Relaxed structures: Sn2Ge3Se5

Biaxial strain was applied to Sn2Ge3Se5 in the (001) plane. Positive strain is tensile. Indices refer to the conventional cell of the ordered crystal (C2/m). On the cubic axes of the simpler crystal in which Ge and Sn aren't told apart, (001) is of the type {311}. The atoms and the rest of the lattice relaxed, so that the only stress is the imposed one.

Sn2Ge3Se5 (C2/m), unstable to distortion according to a learned potential, relaxed in rev-vdW-DF2 (CP2K):
{"group": "C2/m", "cell": {"a": 13.826, "b": 4.145, "c": 10.142, "beta": 119.44}, "sites": [["Ge", "2c", 0, 0, 0.5], ["Ge", "4i", 0.0988, 0.5, 0.898], ["Se", "2a", 0, 0, 0], ["Se", "4i", 0.088, 0.5, 0.3935], ["Se", "4i", 0.192, 0, 0.8041], ["Sn", "4i", 0.2008, 0, 0.2972]]}

Sn2Ge3Se5 (C2/m), -2% biaxial strain in the (001) plane, relaxed in PBEsol (GPAW):
{"group": "C2/m", "cell": {"a": 13.19, "b": 3.953, "c": 10.043, "beta": 119.7}, "sites": [["Ge", "2c", 0, 0, 0.5], ["Ge", "4i", 0.1004, 0.5, 0.9036], ["Se", "2a", 0, 0, 0], ["Se", "4i", 0.0886, 0.5, 0.3944], ["Se", "4i", 0.193, 0, 0.8064], ["Sn", "4i", 0.2018, 0, 0.2997]]}

Sn2Ge3Se5 (C2/m), -2% biaxial strain in the (001) plane, relaxed in rev-vdW-DF2 (CP2K):
{"group": "C2/m", "cell": {"a": 13.547, "b": 4.062, "c": 10.285, "beta": 119.56}, "sites": [["Ge", "2c", 0, 0, 0.5], ["Ge", "4i", 0.1003, 0.5, 0.9022], ["Se", "2a", 0, 0, 0], ["Se", "4i", 0.0886, 0.5, 0.3946], ["Se", "4i", 0.193, 0, 0.8061], ["Sn", "4i", 0.2011, 0, 0.2987]]}

Sn2Ge3Se5 (C2/m), -1% biaxial strain in the (001) plane, relaxed in PBEsol (GPAW):
{"group": "C2/m", "cell": {"a": 13.324, "b": 3.993, "c": 9.952, "beta": 119.56}, "sites": [["Ge", "2c", 0, 0, 0.5], ["Ge", "4i", 0.1, 0.5, 0.9021], ["Se", "2a", 0, 0, 0], ["Se", "4i", 0.0885, 0.5, 0.3942], ["Se", "4i", 0.1926, 0, 0.8055], ["Sn", "4i", 0.2017, 0, 0.2992]]}

Sn2Ge3Se5 (C2/m), -1% biaxial strain in the (001) plane, relaxed in rev-vdW-DF2 (CP2K):
{"group": "C2/m", "cell": {"a": 13.685, "b": 4.104, "c": 10.21, "beta": 119.49}, "sites": [["Ge", "2c", 0, 0, 0.5], ["Ge", "4i", 0.0996, 0.5, 0.9002], ["Se", "2a", 0, 0, 0], ["Se", "4i", 0.0883, 0.5, 0.3941], ["Se", "4i", 0.1925, 0, 0.8051], ["Sn", "4i", 0.201, 0, 0.298]]}

Sn2Ge3Se5 (C2/m), +1% biaxial strain in the (001) plane, relaxed in PBEsol (GPAW):
{"group": "C2/m", "cell": {"a": 13.593, "b": 4.074, "c": 9.805, "beta": 119.4}, "sites": [["Ge", "2c", 0, 0, 0.5], ["Ge", "4i", 0.0988, 0.5, 0.8986], ["Se", "2a", 0, 0, 0], ["Se", "4i", 0.088, 0.5, 0.3936], ["Se", "4i", 0.1918, 0, 0.8038], ["Sn", "4i", 0.2014, 0, 0.2979]]}

Sn2Ge3Se5 (C2/m), +1% biaxial strain in the (001) plane, relaxed in rev-vdW-DF2 (CP2K):
{"group": "C2/m", "cell": {"a": 13.962, "b": 4.187, "c": 10.085, "beta": 119.42}, "sites": [["Ge", "2c", 0, 0, 0.5], ["Ge", "4i", 0.098, 0.5, 0.8959], ["Se", "2a", 0, 0, 0], ["Se", "4i", 0.0878, 0.5, 0.393], ["Se", "4i", 0.1915, 0, 0.8031], ["Sn", "4i", 0.2008, 0, 0.2964]]}

Sn2Ge3Se5 (C2/m), +2% biaxial strain in the (001) plane, relaxed in PBEsol (GPAW):
{"group": "C2/m", "cell": {"a": 13.728, "b": 4.114, "c": 9.727, "beta": 119.33}, "sites": [["Ge", "2c", 0, 0, 0.5], ["Ge", "4i", 0.0981, 0.5, 0.897], ["Se", "2a", 0, 0, 0], ["Se", "4i", 0.0878, 0.5, 0.3932], ["Se", "4i", 0.1913, 0, 0.803], ["Sn", "4i", 0.2015, 0, 0.2972]]}

Sn2Ge3Se5 (C2/m), +2% biaxial strain in the (001) plane, relaxed in rev-vdW-DF2 (CP2K):
{"group": "C2/m", "cell": {"a": 14.1, "b": 4.228, "c": 10.021, "beta": 119.39}, "sites": [["Ge", "2c", 0, 0, 0.5], ["Ge", "4i", 0.0971, 0.5, 0.8939], ["Se", "2a", 0, 0, 0], ["Se", "4i", 0.0875, 0.5, 0.3926], ["Se", "4i", 0.191, 0, 0.8022], ["Sn", "4i", 0.2007, 0, 0.2956]]}

Sn2Ge3Se5 (C2/m), +2% biaxial strain in the (001) plane, other dimensions held, relaxed in PBEsol (GPAW):
{"group": "C2/m", "cell": {"a": 13.727, "b": 4.114, "c": 9.927, "beta": 119.97}, "sites": [["Ge", "2c", 0, 0, 0.5], ["Ge", "4i", 0.0987, 0.5, 0.8969], ["Se", "2a", 0, 0, 0], ["Se", "4i", 0.0881, 0.5, 0.3937], ["Se", "4i", 0.1918, 0, 0.8034], ["Sn", "4i", 0.201, 0, 0.2971]]}

Sn2Ge3Se5 (C2/m), +2% biaxial strain in the (001) plane, other dimensions held, relaxed in rev-vdW-DF2 (CP2K):
{"group": "C2/m", "cell": {"a": 14.1, "b": 4.228, "c": 10.195, "beta": 119.93}, "sites": [["Ge", "2c", 0, 0, 0.5], ["Ge", "4i", 0.0977, 0.5, 0.894], ["Se", "2a", 0, 0, 0], ["Se", "4i", 0.0877, 0.5, 0.3929], ["Se", "4i", 0.1912, 0, 0.8025], ["Sn", "4i", 0.2003, 0, 0.2954]]}
